Ti6BiSb (P-6m2)

The starting structure is that of Ti3Bi (P6_3/mmc), with half of the Bi replaced by Sb in one ordered arrangement.

Method
We optimised the atoms and lattice with plane-wave PBE in VASP, keeping the symmetry. For comparison we relaxed it with the machine-learned potential SevenNet-l3i5.

Computing times, on virtual CPUs of a shared server
Method | k-points | One run
PBE (VASP) | 7×7×8 | 3.1 min on 1 CPU
rSCAN (VASP) | 7×7×8 | 4.1 min on 2 CPUs
SevenNet-l3i5 | n/a | under 1 s on 1 CPU
One run is the wall time to compute the 8-atom cell from scratch, at fixed geometry with those k-points, plus any analysis of its bands, orbitals and charges, which differs between methods.

A machine-learned potential finds that this structure, once disturbed, distorts and gains at least 21 meV per atom. The density of states is a broadened average over interpolated bands, and can be 20% or more from the value at the Fermi level itself.

Structure
The crystal is hexagonal (P-6m2). Its primitive cell in extended XYZ format, in Å:
8
Lattice="5.93 0 0 -2.965 5.1355 0 0 0 4.7936" pbc="T T T"
Ti 1.444 0.834 2.397
Ti 4.486 0.834 2.397
Ti 2.965 3.468 2.397
Ti 1.553 4.321 0
Ti -1.553 4.321 0
Ti 0 1.63 0
Sb 2.965 1.712 0
Bi 0 3.424 2.397

Stability
At 0 K, SevenNet-l3i5 finds no imaginary vibration in a supercell of 64 atoms.

Properties
Method | Formation energy (eV/atom) | Volume per atom (Å³) | Bulk modulus (GPa) | Density of states at E_F (states/eV per atom)
PBE | −0.216 | 18.25 | n/a | 1.50
SevenNet-l3i5 | −0.257 | 18.25 | 114 | n/a

It has no band gap in PBE, and the states at the Fermi level are mainly Ti d.